Ag2CuSbO4 (P1)

Ag2CuSbO4 was modelled from Ag2CuAsO4 (P1) by replacing As by Sb.

How was it computed?
We optimised the atoms and lattice with plane-wave PBEsol in our DFT code. For comparison we relaxed it with the machine-learned potential SevenNet-0 and r2SCAN (our DFT code).

Computing times, on virtual CPUs of a shared Intel Xeon server
Method | k-points | One run
PBEsol (our DFT code) | 9×9×10 | 1.7 min on 6 CPUs
r2SCAN (our DFT code) | 9×9×10 | 5 min on 4 CPUs
HSE06 (our DFT code) | 9×9×10 | 6.1 min on 12 CPUs
RPA@r2SCAN (VASP) | n/a | not given
SevenNet-0 | n/a | under 1 s on 1 CPU
One run is the wall time to compute the 8-atom cell from scratch, at fixed geometry with those k-points, plus any analysis of its bands, orbitals and charges, which differs between methods. The RPA's time for a cell covers about twenty starts of its program, on the primitive cell and several k-meshes, which count as one run.

The density of states is a broadened average over interpolated bands, and can be 20% or more from the value at the Fermi level itself.

Where are the atoms?
The crystal is triclinic (P1). Its primitive cell in JSON:
{"lattice_angstrom": [[4.9782, 0.0177, -0.0532], [0.3843, 5.1109, -0.057], [2.2086, 2.2262, 4.4085]], "species": ["O", "O", "O", "O", "Cu", "Sb", "Ag", "Ag"], "fractional": [[0.124, 0.2439, 0.2321], [0.4777, 0.9728, 0.662], [0.5939, 0.6291, 0.2371], [0.7837, 0.4005, 0.7804], [0.3956, 0.5895, 0.9799], [0.7468, 0.3154, 0.4813], [0.9907, 0.976, 0.0156], [0.1642, 0.7555, 0.5451]]}

What is known of its stability?
At 0 K, SevenNet-0 finds no imaginary vibration in a supercell of 64 atoms. The RPA's numerical error is about 5 meV per atom in a crystal with a clear gap and 15 in one without, or at times three times that, so it doesn't resolve smaller differences. In RPA@r2SCAN (VASP), at the PBEsol geometry and so with some strain energy, this crystal's formation energy from the elements is −0.658 eV/atom.

What does the calculation predict?
Method | Formation energy (eV/atom) | Volume per atom (Å³) | Bulk modulus (GPa) | Density of states at E_F (states/eV per atom)
PBEsol | −0.556 | 14.17 | n/a | 0.28
SevenNet-0 | −0.620 | 15.41 | 62 | n/a
r2SCAN | −0.670 | 14.51 | n/a | n/a

It has no band gap in PBEsol, and the states at the Fermi level are mainly Cu d and O p. In VASP, PBEsol gives a formation energy of −0.602 eV/atom.